CaCuSnO4 (I4mm)

CaCuSnO4 was derived from CaCuZrO4 (I4mm; itself made from Gd2CuO4 by substitution) by replacing Zr by Sn.

Structure relaxed by PBEsol in the program GPAW. Relaxed separately: the machine-learned potential SevenNet-l3i5.

Computing times, on virtual CPUs of a shared server
Method | k-points | One run
PBEsol (GPAW) | 9×9×9 | 1.7 min on 8 CPUs
r2SCAN (VASP) | 9×9×9 | not given
SevenNet-l3i5 | n/a | under 1 s on 1 CPU
One run is the wall time to compute the 7-atom cell from scratch, at fixed geometry with those k-points, plus any analysis of its bands, orbitals and charges, which differs between methods.

A machine-learned potential finds that this structure, once disturbed, distorts and gains at least 99 meV per atom. The density of states is a broadened average over interpolated bands, and can be 20% or more from the value at the Fermi level itself.

The crystal is tetragonal (I4mm). Its primitive cell in JSON:
{"lattice_angstrom": [[0.0, -3.7658, 0.0], [-3.7658, 0.0, 0.0], [1.8829, -1.8829, -5.7504]], "species": ["O", "O", "O", "O", "Ca", "Cu", "Sn"], "fractional": [[0.5098, 0.9902, 0.9803], [0.0098, 0.4902, 0.9803], [0.7376, 0.7624, 0.5247], [0.2376, 0.2624, 0.5247], [0.3525, 0.6475, 0.2949], [0.9981, 0.0019, 0.0038], [0.6544, 0.3456, 0.6911]]}

Method | Formation energy (eV/atom) | Volume per atom (Å³) | Density of states at E_F (states/eV per atom)
PBEsol | −1.596 | 11.65 | 0.11
SevenNet-l3i5 | −1.544 | 12.08 | n/a

It has no band gap in PBEsol, and the states at the Fermi level are mainly Cu d and O p.

At 0 K, SevenNet-l3i5 finds it unstable, with imaginary vibration at the zone centre (down to 112i cm⁻¹).